Relaxed structures: RuO2

In RuO2, every Ru atom was replaced by Ti, Nb or Hf. Each began in the structure of RuO2, and the atoms and the lattice relaxed within its symmetry.

RuO2 (P42/mnm), relaxed in LDA:
{"group": "P4_2/mnm", "cell": {"a": 4.426, "c": 3.074}, "sites": [["O", "4f", 0.1937, 0.8063, 0.5], ["Ru", "2a", 0, 0, 0]]}

HfO2 (P42/mnm), relaxed in LDA:
{"group": "P4_2/mnm", "cell": {"a": 4.789, "c": 3.186}, "sites": [["Hf", "2a", 0, 0, 0], ["O", "4f", 0.1951, 0.8049, 0.5]]}

NbO2 (P42/mnm), held on the lattice of RuO2, relaxed in LDA:
{"group": "P4_2/mnm", "cell": {"a": 4.426, "c": 3.074}, "sites": [["Nb", "2a", 0, 0, 0], ["O", "4f", 0.1955, 0.8045, 0.5]]}
